Relaxed structures: Si2SnGe

One point defect at a time was put into Si2SnGe: Si vacancy (next to 4 Ge); Si vacancy (next to 4 Sn); H interstitial. The perfect cell has 24 atoms. Its lattice was held, and the atoms relaxed.

Si2SnGe (Pmm2), relaxed in r2SCAN (VASP):
{"group": "Pmm2", "cell": {"a": 4.085, "b": 12.315, "c": 5.757}, "sites": [["Ge", "1d", 0.5, 0.5, 0.7451], ["Ge", "2g", 0, 0.3451, 0.2474], ["Si", "1b", 0, 0.5, 0.9843], ["Si", "1c", 0.5, 0, 0.5178], ["Si", "2g", 0, 0.1809, 0.0183], ["Si", "2h", 0.5, 0.347, 0.483], ["Sn", "1a", 0, 0, 0.2527], ["Sn", "2h", 0.5, 0.1781, 0.7512]]}

Si2SnGe (Pmm2), relaxed in PBEsol (VASP):
{"group": "Pmm2", "cell": {"a": 4.078, "b": 12.293, "c": 5.74}, "sites": [["Ge", "1b", 0, 0.5, 0.7458], ["Ge", "2h", 0.5, 0.3453, 0.2477], ["Si", "1a", 0, 0, 0.5179], ["Si", "1d", 0.5, 0.5, 0.984], ["Si", "2g", 0, 0.3471, 0.4828], ["Si", "2h", 0.5, 0.181, 0.0185], ["Sn", "1c", 0.5, 0, 0.2522], ["Sn", "2g", 0, 0.1783, 0.751]]}

A neutral Si vacancy (next to 4 Ge) in Si2SnGe (Pmm2), 24-atom cell, relaxed in r2SCAN (VASP):
{"group": "Fmm2", "cell": {"a": 8.17, "b": 24.629, "c": 11.514}, "sites": [["Ge", "8c", 0, 0.0641, 0.0443], ["Ge", "8c", 0, 0.0771, 0.5416], ["Ge", "8d", 0.242, 0, 0.2844], ["Si", "4a", 0, 0, 0.6758], ["Si", "8b", 0.25, 0.25, 0.4086], ["Si", "8c", 0, 0.1502, 0.1581], ["Si", "8c", 0, 0.1605, 0.6568], ["Si", "16e", 0.2498, 0.0729, 0.424], ["Sn", "8c", 0, 0.2456, 0.0451], ["Sn", "16e", 0.2491, 0.1595, 0.794]]}

A neutral Si vacancy (next to 4 Ge) in Si2SnGe (Pmm2), 24-atom cell, relaxed in PBEsol (VASP):
{"group": "Fmm2", "cell": {"a": 8.155, "b": 24.585, "c": 11.48}, "sites": [["Ge", "8c", 0, 0.0605, 0.0463], ["Ge", "8c", 0, 0.077, 0.5412], ["Ge", "8d", 0.2351, 0, 0.2803], ["Si", "4a", 0, 0, 0.6766], ["Si", "8b", 0.25, 0.25, 0.4088], ["Si", "8c", 0, 0.1482, 0.158], ["Si", "8c", 0, 0.1609, 0.6564], ["Si", "16e", 0.25, 0.072, 0.924], ["Sn", "8c", 0, 0.2444, 0.0462], ["Sn", "16e", 0.2489, 0.159, 0.7947]]}

A neutral Si vacancy (next to 4 Sn) in Si2SnGe (Pmm2), 24-atom cell, relaxed in r2SCAN (VASP):
{"group": "Fmm2", "cell": {"a": 8.17, "b": 24.629, "c": 11.514}, "sites": [["Ge", "8c", 0, 0.246, 0.2967], ["Ge", "16e", 0.2478, 0.1705, 0.0462], ["Si", "4a", 0, 0, 0.9102], ["Si", "8b", 0.25, 0.25, 0.1757], ["Si", "8c", 0, 0.1655, 0.4264], ["Si", "8c", 0, 0.1748, 0.9258], ["Si", "16e", 0.2483, 0.086, 0.1566], ["Sn", "8c", 0, 0.0714, 0.3002], ["Sn", "8c", 0, 0.0891, 0.7895], ["Sn", "8d", 0.2231, 0, 0.521]]}

A neutral Si vacancy (next to 4 Sn) in Si2SnGe (Pmm2), 24-atom cell, relaxed in PBEsol (VASP):
{"group": "Fmm2", "cell": {"a": 8.155, "b": 24.585, "c": 11.48}, "sites": [["Ge", "8c", 0, 0.2455, 0.2966], ["Ge", "16e", 0.248, 0.1703, 0.0462], ["Si", "4a", 0, 0, 0.9135], ["Si", "8b", 0.25, 0.25, 0.1757], ["Si", "8c", 0, 0.1647, 0.4259], ["Si", "8c", 0, 0.175, 0.9258], ["Si", "16e", 0.2483, 0.0855, 0.1566], ["Sn", "8c", 0, 0.0698, 0.3008], ["Sn", "8c", 0, 0.0888, 0.7903], ["Sn", "8d", 0.2158, 0, 0.5187]]}

A neutral H interstitial in Si2SnGe (Pmm2), 24-atom cell, relaxed in r2SCAN (VASP):
25
Lattice="-5.7571 -4.0852 0 5.7571 -4.0852 0 0 4.0852 12.3147" pbc="T T T"
Sn -4.398 -3.956 2.027
Si -2.802 -1.951 2.03
Si 2.905 -1.907 2.065
Sn 1.412 -3.971 2.153
Sn -1.512 -1.957 4.246
Si 0.049 -3.981 4.345
Sn 4.256 -1.944 4.251
Si 0.042 0.093 4.259
Ge 1.363 -3.986 6.346
Si -3.038 -1.942 6.33
Si 2.714 -1.939 6.328
Ge 1.359 0.1 6.271
Si -0.165 -3.995 8.23
Ge 4.217 -1.954 8.21
Ge -1.522 -1.942 8.204
Si -0.162 0.111 8.155
Ge 1.377 0.127 10.019
Si -3.065 -1.916 10.062
Si 2.734 -1.948 10.118
Ge -4.414 0.12 10.13
Si 0 -4.114 12.132
Si 0.351 -0.371 12.138
Sn -1.572 -2.071 12.162
H 1.389 -1.545 12.179
Sn -1.416 1.902 12.165

A neutral H interstitial in Si2SnGe (Pmm2), 24-atom cell, relaxed in PBEsol (VASP):
25
Lattice="-5.7399 -4.0776 0 5.7399 -4.0776 0 0 4.0776 12.2925" pbc="T T T"
Sn -4.395 -3.927 2.018
Si -2.791 -1.933 2.002
Sn 1.405 -3.951 2.146
Si 2.891 -1.884 2.06
Sn -1.52 -1.953 4.229
Sn 4.234 -1.941 4.247
Si 0.038 0.092 4.249
Si 0.045 -3.973 4.336
Ge 1.355 -3.971 6.338
Si -3.033 -1.931 6.318
Si 2.702 -1.929 6.324
Ge 1.351 0.108 6.262
Si -0.17 0.117 8.141
Si -0.172 -3.986 8.219
Ge -1.517 -1.934 8.19
Ge 4.194 -1.945 8.212
Si -3.062 -1.894 10.043
Ge 1.373 0.141 10
Si 2.719 -1.93 10.13
Ge -4.406 0.138 10.115
Si -0.009 -4.123 12.109
Sn -1.574 -2.078 12.138
H 1.452 -1.603 12.139
Si 0.375 -0.412 12.115
Sn -1.38 1.847 12.139
